Relaxed structures: In3Al2P4Sb

Biaxial strain was applied to In3Al2P4Sb in the (0001) plane. Positive strain is tensile. Indices refer to the conventional cell of the ordered crystal (R3m). The atoms and the rest of the lattice relaxed, so that the only stress is the imposed one.

In3Al2P4Sb (R3m), relaxed in r2SCAN+rVV10:
{"group": "R3m", "cell": {"a": 4.117, "c": 51.026}, "sites": [["Al", "3a", 0, 0, 0.5519], ["Al", "3a", 0, 0, 0.7458], ["In", "3a", 0, 0, 0.1558], ["In", "3a", 0, 0, 0.3491], ["In", "3a", 0, 0, 0.9486], ["P", "3a", 0, 0, 0.2055], ["P", "3a", 0, 0, 0.3994], ["P", "3a", 0, 0, 0.5981], ["P", "3a", 0, 0, 0.9984], ["Sb", "3a", 0, 0, 0.7974]]}

In3Al2P4Sb (R3m), +1.5% biaxial strain in the (0001) plane, relaxed in r2SCAN:
{"group": "R3m", "cell": {"a": 4.193, "c": 50.774}, "sites": [["Al", "3a", 0, 0, 0.5518], ["Al", "3a", 0, 0, 0.7457], ["In", "3a", 0, 0, 0.1554], ["In", "3a", 0, 0, 0.3487], ["In", "3a", 0, 0, 0.9483], ["P", "3a", 0, 0, 0.2057], ["P", "3a", 0, 0, 0.3995], ["P", "3a", 0, 0, 0.5983], ["P", "3a", 0, 0, 0.9987], ["Sb", "3a", 0, 0, 0.7978]]}

In3Al2P4Sb (R3m), +1.5% biaxial strain in the (0001) plane, relaxed in PBEsol:
{"group": "R3m", "cell": {"a": 4.174, "c": 50.554}, "sites": [["Al", "3a", 0, 0, 0.2546], ["Al", "3a", 0, 0, 0.4482], ["In", "3a", 0, 0, 0.0516], ["In", "3a", 0, 0, 0.6513], ["In", "3a", 0, 0, 0.8444], ["P", "3a", 0, 0, 0.0013], ["P", "3a", 0, 0, 0.4016], ["P", "3a", 0, 0, 0.6005], ["P", "3a", 0, 0, 0.7942], ["Sb", "3a", 0, 0, 0.2023]]}

In3Al2P4Sb (R3m), +1.5% biaxial strain in the (0001) plane, relaxed in r2SCAN+rVV10:
{"group": "R3m", "cell": {"a": 4.179, "c": 50.608}, "sites": [["Al", "3a", 0, 0, 0.5518], ["Al", "3a", 0, 0, 0.7456], ["In", "3a", 0, 0, 0.1554], ["In", "3a", 0, 0, 0.3487], ["In", "3a", 0, 0, 0.9484], ["P", "3a", 0, 0, 0.2057], ["P", "3a", 0, 0, 0.3995], ["P", "3a", 0, 0, 0.5984], ["P", "3a", 0, 0, 0.9987], ["Sb", "3a", 0, 0, 0.7978]]}

In3Al2P4Sb (R3m), +1.5% biaxial strain in the (0001) plane, relaxed in HSE06:
{"group": "R3m", "cell": {"a": 4.19, "c": 50.707}, "sites": [["Al", "3a", 0, 0, 0.2542], ["Al", "3a", 0, 0, 0.4482], ["In", "3a", 0, 0, 0.0517], ["In", "3a", 0, 0, 0.6512], ["In", "3a", 0, 0, 0.8447], ["P", "3a", 0, 0, 0.0013], ["P", "3a", 0, 0, 0.4016], ["P", "3a", 0, 0, 0.6005], ["P", "3a", 0, 0, 0.7944], ["Sb", "3a", 0, 0, 0.2021]]}

In3Al2P4Sb (R3m), +3% biaxial strain in the (0001) plane, relaxed in r2SCAN:
{"group": "R3m", "cell": {"a": 4.255, "c": 50.392}, "sites": [["Al", "3a", 0, 0, 0.2544], ["Al", "3a", 0, 0, 0.4483], ["In", "3a", 0, 0, 0.0519], ["In", "3a", 0, 0, 0.6515], ["In", "3a", 0, 0, 0.8449], ["P", "3a", 0, 0, 0.0011], ["P", "3a", 0, 0, 0.4014], ["P", "3a", 0, 0, 0.6004], ["P", "3a", 0, 0, 0.7942], ["Sb", "3a", 0, 0, 0.2018]]}

In3Al2P4Sb (R3m), +3% biaxial strain in the (0001) plane, relaxed in PBEsol:
{"group": "R3m", "cell": {"a": 4.236, "c": 50.14}, "sites": [["Al", "3a", 0, 0, 0.2548], ["Al", "3a", 0, 0, 0.4483], ["In", "3a", 0, 0, 0.0519], ["In", "3a", 0, 0, 0.6516], ["In", "3a", 0, 0, 0.8447], ["P", "3a", 0, 0, 0.0011], ["P", "3a", 0, 0, 0.4013], ["P", "3a", 0, 0, 0.6004], ["P", "3a", 0, 0, 0.794], ["Sb", "3a", 0, 0, 0.2019]]}

In3Al2P4Sb (R3m), +3% biaxial strain in the (0001) plane, relaxed in r2SCAN+rVV10:
{"group": "R3m", "cell": {"a": 4.241, "c": 50.21}, "sites": [["Al", "3a", 0, 0, 0.2545], ["Al", "3a", 0, 0, 0.4483], ["In", "3a", 0, 0, 0.0519], ["In", "3a", 0, 0, 0.6516], ["In", "3a", 0, 0, 0.8449], ["P", "3a", 0, 0, 0.0011], ["P", "3a", 0, 0, 0.4014], ["P", "3a", 0, 0, 0.6004], ["P", "3a", 0, 0, 0.7941], ["Sb", "3a", 0, 0, 0.2019]]}

In3Al2P4Sb (R3m), +3% biaxial strain in the (0001) plane, relaxed in HSE06:
{"group": "R3m", "cell": {"a": 4.252, "c": 50.327}, "sites": [["Al", "3a", 0, 0, 0.5517], ["Al", "3a", 0, 0, 0.7457], ["In", "3a", 0, 0, 0.155], ["In", "3a", 0, 0, 0.3485], ["In", "3a", 0, 0, 0.9481], ["P", "3a", 0, 0, 0.2057], ["P", "3a", 0, 0, 0.3996], ["P", "3a", 0, 0, 0.5986], ["P", "3a", 0, 0, 0.9989], ["Sb", "3a", 0, 0, 0.7982]]}

In3Al2P4Sb (R3m), +4.5% biaxial strain in the (0001) plane, relaxed in r2SCAN:
{"group": "R3m", "cell": {"a": 4.317, "c": 50.028}, "sites": [["Al", "3a", 0, 0, 0.2545], ["Al", "3a", 0, 0, 0.4483], ["In", "3a", 0, 0, 0.0521], ["In", "3a", 0, 0, 0.6518], ["In", "3a", 0, 0, 0.8453], ["P", "3a", 0, 0, 0.001], ["P", "3a", 0, 0, 0.4012], ["P", "3a", 0, 0, 0.6003], ["P", "3a", 0, 0, 0.7941], ["Sb", "3a", 0, 0, 0.2015]]}

In3Al2P4Sb (R3m), +4.5% biaxial strain in the (0001) plane, relaxed in PBEsol:
{"group": "R3m", "cell": {"a": 4.297, "c": 49.741}, "sites": [["Al", "3a", 0, 0, 0.2549], ["Al", "3a", 0, 0, 0.4484], ["In", "3a", 0, 0, 0.0521], ["In", "3a", 0, 0, 0.6519], ["In", "3a", 0, 0, 0.845], ["P", "3a", 0, 0, 0.0009], ["P", "3a", 0, 0, 0.4011], ["P", "3a", 0, 0, 0.6002], ["P", "3a", 0, 0, 0.7939], ["Sb", "3a", 0, 0, 0.2016]]}

In3Al2P4Sb (R3m), +4.5% biaxial strain in the (0001) plane, relaxed in r2SCAN+rVV10:
{"group": "R3m", "cell": {"a": 4.303, "c": 49.83}, "sites": [["Al", "3a", 0, 0, 0.2546], ["Al", "3a", 0, 0, 0.4484], ["In", "3a", 0, 0, 0.0521], ["In", "3a", 0, 0, 0.6518], ["In", "3a", 0, 0, 0.8452], ["P", "3a", 0, 0, 0.0009], ["P", "3a", 0, 0, 0.4011], ["P", "3a", 0, 0, 0.6002], ["P", "3a", 0, 0, 0.794], ["Sb", "3a", 0, 0, 0.2015]]}

In3Al2P4Sb (R3m), +4.5% biaxial strain in the (0001) plane, relaxed in HSE06:
{"group": "R3m", "cell": {"a": 4.314, "c": 49.967}, "sites": [["Al", "3a", 0, 0, 0.5516], ["Al", "3a", 0, 0, 0.7456], ["In", "3a", 0, 0, 0.1547], ["In", "3a", 0, 0, 0.3482], ["In", "3a", 0, 0, 0.9479], ["P", "3a", 0, 0, 0.2058], ["P", "3a", 0, 0, 0.3997], ["P", "3a", 0, 0, 0.5988], ["P", "3a", 0, 0, 0.999], ["Sb", "3a", 0, 0, 0.7986]]}

In3Al2P4Sb (R3m), +4.5% biaxial strain in the (0001) plane, other dimensions held, relaxed in r2SCAN:
{"group": "R3m", "cell": {"a": 4.317, "c": 51.173}, "sites": [["Al", "3a", 0, 0, 0.2542], ["Al", "3a", 0, 0, 0.4481], ["In", "3a", 0, 0, 0.0519], ["In", "3a", 0, 0, 0.6516], ["In", "3a", 0, 0, 0.845], ["P", "3a", 0, 0, 0.0012], ["P", "3a", 0, 0, 0.4015], ["P", "3a", 0, 0, 0.6005], ["P", "3a", 0, 0, 0.7944], ["Sb", "3a", 0, 0, 0.2016]]}

In3Al2P4Sb (R3m), +4.5% biaxial strain in the (0001) plane, other dimensions held, relaxed in PBEsol:
{"group": "R3m", "cell": {"a": 4.297, "c": 51.008}, "sites": [["Al", "3a", 0, 0, 0.2545], ["Al", "3a", 0, 0, 0.4481], ["In", "3a", 0, 0, 0.0518], ["In", "3a", 0, 0, 0.6516], ["In", "3a", 0, 0, 0.8448], ["P", "3a", 0, 0, 0.0012], ["P", "3a", 0, 0, 0.4014], ["P", "3a", 0, 0, 0.6006], ["P", "3a", 0, 0, 0.7943], ["Sb", "3a", 0, 0, 0.2017]]}

In3Al2P4Sb (R3m), +4.5% biaxial strain in the (0001) plane, other dimensions held, relaxed in r2SCAN+rVV10:
{"group": "R3m", "cell": {"a": 4.303, "c": 51.022}, "sites": [["Al", "3a", 0, 0, 0.2542], ["Al", "3a", 0, 0, 0.4481], ["In", "3a", 0, 0, 0.0518], ["In", "3a", 0, 0, 0.6516], ["In", "3a", 0, 0, 0.845], ["P", "3a", 0, 0, 0.0012], ["P", "3a", 0, 0, 0.4014], ["P", "3a", 0, 0, 0.6005], ["P", "3a", 0, 0, 0.7944], ["Sb", "3a", 0, 0, 0.2017]]}

In3Al2P4Sb (R3m), +4.5% biaxial strain in the (0001) plane, other dimensions held, relaxed in HSE06:
{"group": "R3m", "cell": {"a": 4.314, "c": 51.105}, "sites": [["Al", "3a", 0, 0, 0.5519], ["Al", "3a", 0, 0, 0.7459], ["In", "3a", 0, 0, 0.1549], ["In", "3a", 0, 0, 0.3485], ["In", "3a", 0, 0, 0.9481], ["P", "3a", 0, 0, 0.2055], ["P", "3a", 0, 0, 0.3995], ["P", "3a", 0, 0, 0.5986], ["P", "3a", 0, 0, 0.9988], ["Sb", "3a", 0, 0, 0.7984]]}
